Relaxed structures: CdHgTe2

One point defect at a time was put into CdHgTe2: Hg-on-Te antisite (next to 1 Cd and 3 Hg); Hg vacancy; Te-on-Hg antisite. The perfect cell has 28 atoms. Its lattice was held, and the atoms relaxed.

A neutral Hg-on-Te antisite (next to 1 Cd and 3 Hg) in CdHgTe2 (R3m), 28-atom cell, relaxed in PBEsol (VASP):
{"group": "R3", "cell": {"a": 12.181, "c": 22.5}, "sites": [["Cd", "3a", 0, 0, 0.0118], ["Cd", "9b", 0.0473, 0.235, 0.6656], ["Cd", "9b", 0.1401, 0.7083, 0.999], ["Hg", "3a", 0, 0, 0.4998], ["Hg", "3a", 0, 0, 0.875], ["Hg", "9b", 0.0507, 0.239, 0.1654], ["Hg", "9b", 0.1415, 0.7144, 0.5032], ["Te", "3a", 0, 0, 0.3747], ["Te", "9b", 0.0448, 0.237, 0.5409], ["Te", "9b", 0.0498, 0.2424, 0.0388], ["Te", "9b", 0.1447, 0.7143, 0.3758], ["Te", "9b", 0.1466, 0.716, 0.8742]]}

A neutral Hg vacancy in CdHgTe2 (R3m), 28-atom cell, spin-polarized, relaxed in PBEsol (VASP):
{"group": "R3", "cell": {"a": 12.181, "c": 22.5}, "sites": [["Cd", "3a", 0, 0, 0.5717], ["Cd", "9b", 0.0471, 0.2381, 0.2351], ["Cd", "9b", 0.1513, 0.7105, 0.5725], ["Hg", "9b", 0.0514, 0.2499, 0.7391], ["Hg", "9b", 0.1456, 0.7267, 0.0732], ["Te", "3a", 0, 0, 0.4452], ["Te", "3a", 0, 0, 0.9592], ["Te", "9b", 0.0423, 0.2128, 0.1099], ["Te", "9b", 0.049, 0.2403, 0.6122], ["Te", "9b", 0.1422, 0.7145, 0.946], ["Te", "9b", 0.1446, 0.7167, 0.4461]]}

A neutral Te-on-Hg antisite in CdHgTe2 (R3m), 28-atom cell, relaxed in PBEsol (VASP):
{"group": "R3", "cell": {"a": 12.181, "c": 22.5}, "sites": [["Cd", "3a", 0, 0, 0.569], ["Cd", "9b", 0.0506, 0.2441, 0.2402], ["Cd", "9b", 0.1533, 0.711, 0.5706], ["Hg", "9b", 0.0525, 0.2303, 0.7341], ["Hg", "9b", 0.1403, 0.7064, 0.0646], ["Te", "3a", 0, 0, 0.1157], ["Te", "3a", 0, 0, 0.4438], ["Te", "3a", 0, 0, 0.9538], ["Te", "9b", 0.0521, 0.2619, 0.1155], ["Te", "9b", 0.0544, 0.2392, 0.6107], ["Te", "9b", 0.1423, 0.7161, 0.941], ["Te", "9b", 0.1451, 0.7198, 0.4459]]}
